NaLi2Sc6Nb3N12 (Fmm2)

NaLi2Sc6Nb3N12 was derived from LiSc2NbN4 (Fmm2) by replacing 33.3% of the Li by Na in an ordered pattern.

Structure relaxed by HSE06 in our DFT code. Relaxed separately: r2SCAN (our DFT code) and the machine-learned potential MACE-MPA-0.

Computing times, on virtual CPUs of a shared AMD EPYC server
Method | k-points | One run
HSE06 (our DFT code) | 4×4×4 | 76 s on 4 CPUs
r2SCAN (our DFT code) | 4×4×4 | 71 s on 1 CPU
MGGAC (VASP) | 4×4×4 | not given
r2SCAN+D3(BJ) (our DFT code) | 4×4×4 | 44 s on 1 CPU
sX-LDA (VASP) | 2×2×2 | not given
MACE-MPA-0 | n/a | under 1 s on 1 CPU
One run is the wall time to compute the 24-atom cell from scratch, at fixed geometry with those k-points, plus any analysis of its bands, orbitals and charges, which differs between methods.

Property | Method and value
Band gap (eV) | HSE06 gives 1.77, r2SCAN gives 1.10
Formation energy (eV/atom) | HSE06 gives −1.508, r2SCAN gives −1.623, MACE-MPA-0 gives −1.418
Volume per atom (Å³) | HSE06 gives 11.04, r2SCAN gives 11.13, MACE-MPA-0 gives 11.28
Bulk modulus (GPa) | MACE-MPA-0 gives 165
Harmonic-mean electron mass (m_e) | HSE06 gives 0.508, r2SCAN gives 0.533
Harmonic-mean hole mass (m_e) | HSE06 gives 1.10

In HSE06 the gap is indirect. PBEsol in our DFT code disagrees on the band gap, giving 0.65 eV.

At 0 K, PBEsol in our DFT code finds no imaginary vibration at the zone centre.

data_NaLi2Sc6Nb3N12
_symmetry_space_group_name_H-M 'Fmm2'
_symmetry_Int_Tables_number 42
_cell_length_a 6.248
_cell_length_b 9.034
_cell_length_c 18.781
_cell_angle_alpha 90
_cell_angle_beta 90
_cell_angle_gamma 90
loop_
_atom_site_label
_atom_site_fract_x
_atom_site_fract_y
_atom_site_fract_z
Na1 0 0 0.0019
Li1 0 0 0.6663
Li2 0 0 0.3338
N1 0 0.272 0.3317
N2 0 0.2258 0.4991
N3 0 0.2265 0.1659
N4 0.2587 0 0.4088
N5 0.2684 0 0.0819
N6 0.2396 0 0.2456
Sc1 0.25 0.25 0.4161
Sc2 0.25 0.25 0.0849
Sc3 0.25 0.25 0.2507
Nb1 0 0 0.8432
Nb2 0 0 0.5135
Nb3 0 0 0.1799